Relaxed structures from a DFT study of ZnO (P63mc) with In on 6.25% of the Zn sites (2.6×10²¹ cm⁻³); periodic array of neutral dopants, at the undoped r2SCAN lattice

They can include metastable forms, forms that only their symmetry keeps from distorting, and reference structures, such as a clean host or a free molecule. Many lattices were held, and may come from another functional.

A doped cell (InZn15O16), relaxed in r2SCAN on the undoped crystal's lattice:
{"group": "P3m1", "cell": {"a": 6.471, "c": 10.423}, "sites": [["In", "1c", "2/3", "1/3", 0.9999], ["O", "1b", "1/3", "2/3", 0.4375], ["O", "1b", "1/3", "2/3", 0.9398], ["O", "1c", "2/3", "1/3", 0.1997], ["O", "1c", "2/3", "1/3", 0.6923], ["O", "3d", 0.1662, 0.3323, 0.19], ["O", "3d", 0.1682, 0.3364, 0.6878], ["O", "3d", 0.3192, 0.1596, 0.9339], ["O", "3d", 0.3331, 0.1666, 0.4429], ["Zn", "1b", "1/3", "2/3", 0.2492], ["Zn", "1b", "1/3", "2/3", 0.7498], ["Zn", "1c", "2/3", "1/3", 0.5012], ["Zn", "3d", 0.168, 0.3359, 0.0017], ["Zn", "3d", 0.1682, 0.3364, 0.499], ["Zn", "3d", 0.3266, 0.1633, 0.2555], ["Zn", "3d", 0.3289, 0.1644, 0.7422]]}
